Zr4AlB7 (P-6m2)

Zr4AlB7 was derived from ZrB2 (P6/mmm) by replacing 12.5% of the B by Al in an ordered pattern.

The DFT code relaxed the cell in r2SCAN, with the DFT code's soft PAW datasets, plane waves to 500 eV, Gaussian smearing of 0.1 eV. A copy was also relaxed with PBEsol and the machine-learned potential PET-OMAD-S.

Computing times, on virtual CPUs of a shared AMD EPYC server
Method | k-points | One run
r2SCAN | 9×6×6 | 34 s on 1 CPU
PBEsol | 9×6×6 | 26 s on 1 CPU
r2SCAN+D3(BJ)-ATM | 9×6×6 | 20 s on 1 CPU
HSE06 | 9×6×6 | 49 s on 6 CPUs
PET-OMAD-S | n/a | under 1 s on 1 CPU
One run is the wall time to compute the 12-atom cell from scratch, at fixed geometry with those k-points, plus any analysis of its bands, orbitals and charges, which differs between methods.

The density of states is a broadened average over interpolated bands, and can be 20% or more from the value at the Fermi level itself.

Hexagonal, P-6m2 (No. 187), with a = 6.586 Å, c = 3.585 Å
Al 1b (0, 0, 1/2)
B 3k (0.0067, 0.5033, 1/2), 3k (0.1798, 0.3595, 1/2), 1f (2/3, 1/3, 1/2)
Zr 3j (0.3486, 0.1743, 0), 1c (1/3, 2/3, 0)

Formation energy (eV/atom): r2SCAN gives −0.839, PBEsol gives −0.843, PET-OMAD-S gives −0.852
Volume per atom (Å³): r2SCAN gives 11.22, PBEsol gives 10.99, PET-OMAD-S gives 11.00
Bulk modulus (GPa): PBEsol gives 218, PET-OMAD-S gives 200
Density of states within 0.4 eV of E_F (states/eV per atom): r2SCAN gives 0.11, PBEsol gives 0.12
Shear modulus (GPa): PBEsol gives 195, PET-OMAD-S gives 171
Debye temperature from elasticity (K): PBEsol gives 847, PET-OMAD-S gives 793

It has no band gap in r2SCAN, and the states at the Fermi level are mainly Zr d. It has none in HSE06 either.

At 0 K, r2SCAN finds no imaginary vibration at the zone centre.